Relaxed structures: BaGeO3

In BaGeO3, a fraction x of the Ge atoms was replaced by Sn. Every composition used one cell of 20 atoms with 4 of these sites, and the atoms and the lattice relaxed.

BaSnO3 (Pnma), relaxed in HSE06 (doubtful: it relaxed to a cell whose proportions differ from the given one's by over 8%):
{"group": "Pnma", "cell": {"a": 15.195, "b": 4.102, "c": 6.283}, "sites": [["Ba", "4c", 0.1714, 0.75, 0.4276], ["O", "4c", 0.0515, 0.75, 0.0104], ["O", "4c", 0.123, 0.25, 0.6611], ["O", "4c", 0.1794, 0.25, 0.1505], ["Sn", "4c", 0.0822, 0.25, 0.9498]]}
